Computed properties of LiAgCSe3 (Cc)

LiAgCSe3 was derived from LiAgCO3 (Cc; itself made from Li2CO3 by substitution) by replacing O by Se.

Quantum ESPRESSO relaxed the cell in PBEsol, with GBRV 1.5 ultrasoft PBEsol pseudopotentials, cutoffs of 50 Ry for the orbitals and 400 Ry for the density, and Gaussian smearing of 0.02 eV. That geometry also served for LAK (VASP). A copy was also relaxed with the machine-learned potential MACE-MPA-0.

Computing times, on virtual CPUs of a shared server
Method | k-points | One run
PBEsol (Quantum ESPRESSO) | 5×5×4 | 2.9 min on 8 CPUs
LAK (VASP) | 5×5×4 | not given
MACE-MPA-0 | n/a | under 1 s on 1 CPU
One run is the wall time to compute the 12-atom cell from scratch, at fixed geometry with those k-points, plus any analysis of its bands, orbitals and charges, which differs between methods.

An atom moved by 1.2 Å as the cell relaxed, so its bonds may not be those that it was built with. The formation energy's elemental references include diamond-cubic C.

The crystal is monoclinic (Cc). Its primitive cell in POSCAR format:
LiAgCSe3
1.0
5.4087 -3.1649 0.0163
5.4087 3.1649 0.0163
-3.1683 0 7.2002
Li C Se Ag
2 2 6 2
Direct
0.7879 0.5323 0.9401
0.5323 0.7879 0.4401
0.867 0.132 0.207
0.132 0.867 0.707
0.5914 0.4263 0.141
0.4263 0.5914 0.641
0.7993 0.8874 0.2324
0.1862 0.0824 0.2212
0.0824 0.1862 0.7212
0.8874 0.7993 0.7324
0.4942 0.2135 0.7584
0.2135 0.4942 0.2584

Band gap (eV): LAK gives 1.11
Formation energy (eV/atom): PBEsol gives 0.013, MACE-MPA-0 gives −0.048
Volume per atom (Å³): PBEsol gives 20.57, MACE-MPA-0 gives 22.63
Bulk modulus (GPa): MACE-MPA-0 gives 25

PBE+D3(BJ) in the program VASP disagrees on the band gap, giving 0.78 eV.

At 0 K, MACE-MPA-0 finds no imaginary vibration in a supercell of 48 atoms.